Relaxed structures: PtCu3

In PtCu3, one Pt atom in 8 was replaced by Ni, Pd or Au. All runs used one cell of 32 atoms, in which the atoms and the lattice relaxed.

PtCu3 (Pm-3m), relaxed in r2SCAN+SOC:
{"group": "Pm-3m", "cell": {"a": 3.681}, "sites": [["Cu", "3c", 0, 0.5, 0.5], ["Pt", "1a", 0, 0, 0]]}

PtCu3 (Pm-3m), relaxed in HSE12s:
{"group": "Pm-3m", "cell": {"a": 3.72}, "sites": [["Cu", "3c", 0, 0.5, 0.5], ["Pt", "1a", 0, 0, 0]]}

Ni substituting for Pt in PtCu3 (Pm-3m), 1 in 8, relaxed in r2SCAN:
{"group": "Pm-3m", "cell": {"a": 7.336}, "sites": [["Cu", "12i", 0, 0.2454, 0.2454], ["Cu", "12j", 0.2494, 0.2494, 0.5], ["Ni", "1a", 0, 0, 0], ["Pt", "1b", 0.5, 0.5, 0.5], ["Pt", "3c", 0, 0.5, 0.5], ["Pt", "3d", 0, 0, 0.5]]}

Ni substituting for Pt in PtCu3 (Pm-3m), 1 in 8, relaxed in PBEsol:
{"group": "Pm-3m", "cell": {"a": 7.304}, "sites": [["Cu", "12i", 0, 0.2457, 0.2457], ["Cu", "12j", 0.2494, 0.2494, 0.5], ["Ni", "1a", 0, 0, 0], ["Pt", "1b", 0.5, 0.5, 0.5], ["Pt", "3c", 0, 0.5, 0.5], ["Pt", "3d", 0, 0, 0.5]]}

Ni substituting for Pt in PtCu3 (Pm-3m), 1 in 8, relaxed in r2SCAN+SOC:
{"group": "Pm-3m", "cell": {"a": 7.333}, "sites": [["Cu", "12i", 0, 0.2455, 0.2455], ["Cu", "12j", 0.2494, 0.2494, 0.5], ["Ni", "1a", 0, 0, 0], ["Pt", "1b", 0.5, 0.5, 0.5], ["Pt", "3c", 0, 0.5, 0.5], ["Pt", "3d", 0, 0, 0.5]]}

Ni substituting for Pt in PtCu3 (Pm-3m), 1 in 8, relaxed in HSE06:
{"group": "Pm-3m", "cell": {"a": 7.397}, "sites": [["Cu", "12i", 0, 0.2461, 0.2461], ["Cu", "12j", 0.2494, 0.2494, 0.5], ["Ni", "1a", 0, 0, 0], ["Pt", "1b", 0.5, 0.5, 0.5], ["Pt", "3c", 0, 0.5, 0.5], ["Pt", "3d", 0, 0, 0.5]]}

Ni substituting for Pt in PtCu3 (Pm-3m), 1 in 8, relaxed in HSE12s:
{"group": "Pm-3m", "cell": {"a": 7.413}, "sites": [["Cu", "12i", 0, 0.2462, 0.2462], ["Cu", "12j", 0.2494, 0.2494, 0.5], ["Ni", "1a", 0, 0, 0], ["Pt", "1b", 0.5, 0.5, 0.5], ["Pt", "3c", 0, 0.5, 0.5], ["Pt", "3d", 0, 0, 0.5]]}

Pd substituting for Pt in PtCu3 (Pm-3m), 1 in 8, relaxed in r2SCAN:
{"group": "Pm-3m", "cell": {"a": 7.364}, "sites": [["Cu", "12i", 0, 0.2499, 0.2499], ["Cu", "12j", 0.2499, 0.2499, 0.5], ["Pd", "1a", 0, 0, 0], ["Pt", "1b", 0.5, 0.5, 0.5], ["Pt", "3c", 0, 0.5, 0.5], ["Pt", "3d", 0, 0, 0.5]]}

Pd substituting for Pt in PtCu3 (Pm-3m), 1 in 8, relaxed in PBEsol:
{"group": "Pm-3m", "cell": {"a": 7.33}, "sites": [["Cu", "12i", 0, 0.2498, 0.2498], ["Cu", "12j", 0.2499, 0.2499, 0.5], ["Pd", "1a", 0, 0, 0], ["Pt", "1b", 0.5, 0.5, 0.5], ["Pt", "3c", 0, 0.5, 0.5], ["Pt", "3d", 0, 0, 0.5]]}

Pd substituting for Pt in PtCu3 (Pm-3m), 1 in 8, relaxed in r2SCAN+SOC:
{"group": "Pm-3m", "cell": {"a": 7.361}, "sites": [["Cu", "12i", 0, 0.25, 0.25], ["Cu", "12j", 0.2499, 0.2499, 0.5], ["Pd", "1a", 0, 0, 0], ["Pt", "1b", 0.5, 0.5, 0.5], ["Pt", "3c", 0, 0.5, 0.5], ["Pt", "3d", 0, 0, 0.5]]}

Pd substituting for Pt in PtCu3 (Pm-3m), 1 in 8, relaxed in HSE06:
{"group": "Pm-3m", "cell": {"a": 7.426}, "sites": [["Cu", "12i", 0, 0.2503, 0.2503], ["Cu", "12j", 0.2499, 0.2499, 0.5], ["Pd", "1a", 0, 0, 0], ["Pt", "1b", 0.5, 0.5, 0.5], ["Pt", "3c", 0, 0.5, 0.5], ["Pt", "3d", 0, 0, 0.5]]}

Pd substituting for Pt in PtCu3 (Pm-3m), 1 in 8, relaxed in HSE12s:
{"group": "Pm-3m", "cell": {"a": 7.441}, "sites": [["Cu", "12i", 0, 0.2504, 0.2504], ["Cu", "12j", 0.25, 0.25, 0.5], ["Pd", "1a", 0, 0, 0], ["Pt", "1b", 0.5, 0.5, 0.5], ["Pt", "3c", 0, 0.5, 0.5], ["Pt", "3d", 0, 0, 0.5]]}

Au substituting for Pt in PtCu3 (Pm-3m), 1 in 8, relaxed in r2SCAN:
{"group": "Pm-3m", "cell": {"a": 7.379}, "sites": [["Au", "1a", 0, 0, 0], ["Cu", "12i", 0, 0.2518, 0.2518], ["Cu", "12j", 0.2503, 0.2503, 0.5], ["Pt", "1b", 0.5, 0.5, 0.5], ["Pt", "3c", 0, 0.5, 0.5], ["Pt", "3d", 0, 0, 0.5]]}

Au substituting for Pt in PtCu3 (Pm-3m), 1 in 8, relaxed in PBEsol:
{"group": "Pm-3m", "cell": {"a": 7.344}, "sites": [["Au", "1a", 0, 0, 0], ["Cu", "12i", 0, 0.2517, 0.2517], ["Cu", "12j", 0.2502, 0.2502, 0.5], ["Pt", "1b", 0.5, 0.5, 0.5], ["Pt", "3c", 0, 0.5, 0.5], ["Pt", "3d", 0, 0, 0.5]]}

Au substituting for Pt in PtCu3 (Pm-3m), 1 in 8, relaxed in r2SCAN+SOC:
{"group": "Pm-3m", "cell": {"a": 7.374}, "sites": [["Au", "1a", 0, 0, 0], ["Cu", "12i", 0, 0.2517, 0.2517], ["Cu", "12j", 0.2502, 0.2502, 0.5], ["Pt", "1b", 0.5, 0.5, 0.5], ["Pt", "3c", 0, 0.5, 0.5], ["Pt", "3d", 0, 0, 0.5]]}

Au substituting for Pt in PtCu3 (Pm-3m), 1 in 8, relaxed in HSE06:
{"group": "Pm-3m", "cell": {"a": 7.437}, "sites": [["Au", "1a", 0, 0, 0], ["Cu", "12i", 0, 0.252, 0.252], ["Cu", "12j", 0.2503, 0.2503, 0.5], ["Pt", "1b", 0.5, 0.5, 0.5], ["Pt", "3c", 0, 0.5, 0.5], ["Pt", "3d", 0, 0, 0.5]]}

Au substituting for Pt in PtCu3 (Pm-3m), 1 in 8, relaxed in HSE12s:
{"group": "Pm-3m", "cell": {"a": 7.454}, "sites": [["Au", "1a", 0, 0, 0], ["Cu", "12i", 0, 0.2521, 0.2521], ["Cu", "12j", 0.2503, 0.2503, 0.5], ["Pt", "1b", 0.5, 0.5, 0.5], ["Pt", "3c", 0, 0.5, 0.5], ["Pt", "3d", 0, 0, 0.5]]}
